TaNbO2Br4I2 (Cm)

TaNbO2Br4I2 was built from NbOBr2I (C2/m) by replacing 50% of the Nb by Ta in an ordered pattern.

How was it computed?
r2SCAN+D3(BJ): meta-GGA DFT (our DFT code), gave the structure
HSE06+D3(BJ): hybrid DFT (our DFT code), relaxed for itself

Computing times, on virtual CPUs of a shared AMD EPYC server
Method | k-points | One run
r2SCAN+D3(BJ) (our DFT code) | 7×7×7 | 3.9 min on 1 CPU
r2SCAN-L (VASP) | 7×7×7 | not given
r2SCAN+rVV10 (VASP) | 7×7×7 | not given
DD-RSH-CAM (VASP) | 4×4×4 | not given
HSE06+D3(BJ) (our DFT code) | 4×4×4 | 2.8 min on 2 CPUs
One run is the wall time to compute the 10-atom cell from scratch, at fixed geometry with those k-points, plus any analysis of its bands, orbitals and charges, which differs between methods. One run of DD-RSH-CAM (VASP) leaves out the run for its permittivity. Semilocal runs correct the energies, forces and stresses of HSE06+D3(BJ) (our DFT code) for a coarse k-mesh, and a single run's time leaves them out.

Spin-orbit coupling is left out of the properties listed below, though the crystal holds I. The formation energy's elemental references include the Br2 molecule and the I2 molecule. HSE06+D3(BJ) (our DFT code): In tests on layered crystals, this functional made a layer's own lattice about 1% too small, and put the layers about 3% too close. The HSE06+D3(BJ) k-mesh is coarse, which can put its gap about 0.05 eV off.

Where are the atoms?
data_TaNbO2Br4I2
_symmetry_space_group_name_H-M 'Cm'
_symmetry_Int_Tables_number 8
_cell_length_a 14.038
_cell_length_b 3.834
_cell_length_c 12.089
_cell_angle_alpha 90
_cell_angle_beta 120.51
_cell_angle_gamma 90
loop_
_atom_site_label
_atom_site_fract_x
_atom_site_fract_y
_atom_site_fract_z
O1 0.6242 0 0.1925
O2 0.3771 0 0.8091
Br1 0.8894 0 0.6061
Br2 0.1079 0 0.393
Br3 0.6672 0 0.6978
Br4 0.3339 0 0.3009
Ta1 0.8676 0 0.7936
Nb1 0.1333 0 0.2077
I1 0.8918 0 0.0471
I2 0.1078 0 0.9522

What does the calculation predict?
Property | Method and value
Band gap (eV) | r2SCAN+D3(BJ) gives 1.17, HSE06+D3(BJ) gives 1.77
Formation energy (eV/atom) | r2SCAN+D3(BJ) gives −1.651, HSE06+D3(BJ) gives −1.562
Volume per atom (Å³) | r2SCAN+D3(BJ) gives 28.03, HSE06+D3(BJ) gives 26.74
Harmonic-mean hole mass (m_e) | r2SCAN+D3(BJ) gives 1.41, HSE06+D3(BJ) gives 1.25

In r2SCAN+D3(BJ) the valence edge is mainly I p; the conduction edge is mainly Nb d and Br p. The hybrid DD-RSH-CAM in the program VASP disagrees on the band gap, giving 2.53 eV.

What is known of its stability?
At 0 K, r2SCAN+D3(BJ) finds it unstable, with imaginary vibration at the zone centre (down to 123i cm⁻¹).